Relaxed structures: NiAgCu2

Films of NiAgCu2 with (10-10) faces were cut to different thicknesses. Each has the bulk's composition, and bare surfaces. The in-plane lattice was held at the bulk's, and all atoms relaxed.

The (10-10) surface of NiAgCu2 (P-3m1), 4.6 Å film, relaxed in PBE (Quantum ESPRESSO):
8
Lattice="2.6709 0 0 0 8.564 0 0 0 16.8528" pbc="T T F"
Ag 1.335 0.26 7.044
Cu 0 2.559 7.179
Ni 1.335 4.575 7.496
Cu 0 6.599 7.6
Cu 1.335 1.965 9.252
Ni 0 3.989 9.357
Cu 1.335 6.005 9.674
Ag 0 8.304 9.809

The (10-10) surface of NiAgCu2 (P-3m1), 6.9 Å film, relaxed in PBE (Quantum ESPRESSO):
12
Lattice="2.6709 0 0 0 8.564 0 0 0 19.1645" pbc="T T F"
Cu 0 2.368 6.92
Ag 1.335 0.022 6.999
Ni 1.335 4.342 7.561
Cu 0 6.372 7.94
Cu 1.335 2.273 9.038
Ag 0 0 9.582
Ni 0 4.282 9.582
Cu 1.335 6.291 10.127
Cu 0 2.192 11.224
Ni 1.335 4.222 11.604
Cu 0 6.196 12.245
Ag 1.335 8.542 12.166

The (10-10) surface of NiAgCu2 (P-3m1), 9.2 Å film, relaxed in PBE (Quantum ESPRESSO):
16
Lattice="2.6709 0 0 0 8.564 0 0 0 21.4762" pbc="T T F"
Ag 1.335 8.465 6.9
Cu 0 2.259 7.022
Ni 1.335 4.259 7.641
Cu 0 6.294 7.979
Cu 1.335 2.289 9.142
Ag 0 0.003 9.469
Ni 0 4.302 9.69
Cu 1.335 6.317 10.198
Cu 0 2.247 11.278
Ni 1.335 4.262 11.786
Ag 1.335 8.562 12.007
Cu 0 6.275 12.334
Cu 1.335 2.27 13.497
Ni 0 4.305 13.835
Cu 1.335 6.305 14.454
Ag 0 0.099 14.576
